Relaxed structures: Nb3Al8

Films of Nb3Al8 with (110) faces were cut to different thicknesses. Each has the bulk's composition, and bare surfaces. Indices refer to the conventional cell of the ordered crystal (C2/m). The in-plane lattice was held at the bulk's, and all atoms relaxed.

The (110) surface of Nb3Al8 (C2/m), 3.5 Å film, relaxed in PBE (VASP):
11
Lattice="10.0345 0.0017 0 -1.0597 5.0185 0 0 0 16.2715" pbc="T T F"
Al 4.4 4.438 6.847
Al 2.13 0.415 6.937
Al 8.8 3.78 7.03
Nb 5.943 2.197 7.529
Nb 0 1.46 8.136
Al 2.338 2.98 8.079
Al 6.638 4.961 8.192
Nb 4.092 0.726 8.742
Al 0.175 4.16 9.242
Al 7.905 2.507 9.334
Al 4.575 3.503 9.425

The (110) surface of Nb3Al8 (C2/m), 7.1 Å film, relaxed in PBE (VASP):
22
Lattice="10.0345 0.0017 0 -1.0597 5.0185 0 0 0 19.8114" pbc="T T F"
Al 1.798 0.115 6.615
Al 4.697 4.371 6.99
Al 8.594 3.686 7.189
Al 2.311 3.035 7.48
Nb 6.183 2.18 7.841
Nb 0.054 1.482 8.163
Nb 3.794 0.77 8.422
Al 6.692 4.867 8.719
Al 0.434 4.161 9.15
Al 4.241 3.406 9.476
Al 8.125 2.498 9.721
Al 1.911 1.884 10.09
Al 5.794 0.976 10.336
Al 9.602 0.222 10.662
Al 2.283 4.534 11.092
Nb 6.242 3.612 11.389
Nb -0.054 2.899 11.648
Nb 3.852 2.202 11.97
Al 7.725 1.347 12.332
Al 1.441 0.696 12.622
Al 5.338 0.011 12.821
Al 8.237 4.267 13.196

The (110) surface of Nb3Al8 (C2/m), 10.6 Å film, relaxed in PBE (VASP):
33
Lattice="10.0345 0.0017 0 -1.0597 5.0185 0 0 0 23.3512" pbc="T T F"
Al 1.782 0.121 6.608
Al 4.724 4.377 6.972
Al 8.58 3.682 7.194
Al 2.311 3.026 7.464
Nb 6.18 2.168 7.844
Nb 0.041 1.477 8.168
Nb 3.805 0.76 8.404
Al 6.694 4.866 8.741
Al 0.423 4.157 9.13
Al 4.251 3.393 9.449
Al 8.131 2.492 9.73
Al 1.906 1.857 10.051
Al 5.788 0.98 10.374
Al 9.619 0.213 10.71
Al 2.334 4.566 11.012
Nb 6.279 3.626 11.369
Nb 0.001 2.92 11.676
Nb 3.757 2.216 11.982
Al 7.701 1.277 12.339
Al 1.476 0.612 12.641
Al 4.248 4.862 12.977
Al 8.129 3.986 13.301
Al 1.904 3.351 13.621
Al 5.785 2.45 13.902
Al 9.613 1.685 14.222
Al 3.341 0.976 14.611
Nb 7.291 0.064 14.948
Nb -0.04 4.363 15.183
Nb 3.855 3.674 15.507
Al 7.724 2.816 15.887
Al 1.455 2.16 16.157
Al 5.312 1.465 16.38
Al 9.313 0.703 16.743
